Relaxed structures: InB2P2As

One point defect at a time was put into InB2P2As: P vacancy; B-on-P antisite; Li interstitial. The perfect cell has 30 atoms. Its lattice was held, and the atoms relaxed.

A neutral P vacancy in InB2P2As (I-4m2), 30-atom cell, relaxed in PBEsol (GPAW):
29
Lattice="-6.9759 3.4879 0 3.4879 6.9759 0 1.744 -5.2319 -7.9496" pbc="T T T"
In -1.338 -1.751 -7.708
In 1.338 -1.737 -7.708
P 3.533 1.6 -6.256
P -0.045 1.888 -6.256
P -3.325 -1.701 -6.208
P -3.651 1.701 -6.208
B -3.488 0 -5.174
B -3.504 3.406 -5.184
B 0.017 3.569 -5.184
B -0.015 0.313 -5.146
B 3.503 3.175 -5.146
As -1.719 0.027 -4.027
As 1.694 0.011 -4.034
As -1.744 3.488 -3.999
As 1.794 3.477 -4.034
As -1.769 6.949 -4.027
B -5.256 1.738 -2.826
B -1.728 1.767 -2.764
B -1.76 5.209 -2.764
B 1.768 5.238 -2.826
B 1.744 1.744 -2.74
P -3.491 1.824 -1.768
P 0.003 5.152 -1.768
P 3.488 5.232 -1.788
P 0 1.821 -1.722
P -3.488 5.155 -1.722
In 0 6.976 -0.057
In -6.842 3.496 -0.016
In -3.622 6.968 -0.016

A neutral B-on-P antisite in InB2P2As (I-4m2), 30-atom cell, relaxed in PBEsol (GPAW):
30
Lattice="-6.9759 3.4879 0 3.4879 6.9759 0 1.744 -5.2319 -7.9496" pbc="T T T"
In -1.445 -1.749 -7.883
In 1.445 -1.739 -7.883
P -0.045 1.695 -6.216
P -3.627 1.755 -6.211
P 3.533 1.793 -6.216
P 0.139 5.221 -6.211
B 0 -1.744 -5.942
B -0.009 -0.13 -5.227
B -3.488 0 -5.179
B -3.508 3.513 -5.186
B 0.02 3.463 -5.186
B 3.497 3.618 -5.227
As -1.739 -0.004 -3.987
As 1.722 0.005 -3.984
As -1.744 3.488 -3.998
As 1.766 3.483 -3.984
As -1.749 6.98 -3.987
B -1.734 1.733 -2.794
B 1.744 1.744 -2.778
B -5.212 1.75 -2.789
B -1.754 5.243 -2.794
B 1.724 5.226 -2.789
P -3.47 1.767 -1.751
P -0.018 5.209 -1.751
P 3.488 5.232 -1.773
P 0.001 1.777 -1.747
P -3.489 5.198 -1.747
In -6.883 3.492 -0.018
In -3.581 6.972 -0.018
In 0 6.976 -0.011

A neutral Li interstitial in InB2P2As (I-4m2), 30-atom cell, relaxed in PBEsol (GPAW):
31
Lattice="-6.9759 3.4879 0 3.4879 6.9759 0 1.744 -5.2319 -7.9496" pbc="T T T"
In -1.786 -1.767 -7.92
In 1.666 -1.772 -7.932
In -1.92 1.723 -7.86
In 1.835 1.72 -7.86
In -1.75 5.215 -7.932
P -0.054 -1.758 -6.168
P -0.042 1.721 -6.216
P -0.03 5.201 -6.168
P -3.605 1.724 -6.125
P 3.52 1.719 -6.125
B -3.515 -0.035 -5.153
B -0.047 -0.011 -5.165
B -0.037 3.454 -5.165
B 3.431 3.478 -5.153
B -3.53 3.465 -5.121
As -1.781 -0.022 -3.962
As 1.693 0.01 -3.967
As -1.777 3.432 -3.967
As 1.697 3.465 -3.962
As -1.786 6.953 -4.021
B -1.778 1.704 -2.764
B 1.694 1.738 -2.764
B -5.273 1.773 -2.803
B -1.787 5.158 -2.803
B 1.702 5.209 -2.784
P -3.518 1.736 -1.741
P -0.042 1.721 -1.739
P -3.543 5.195 -1.741
P -0.028 5.201 -1.745
P 3.432 5.218 -1.745
Li -1.786 6.953 -1.595
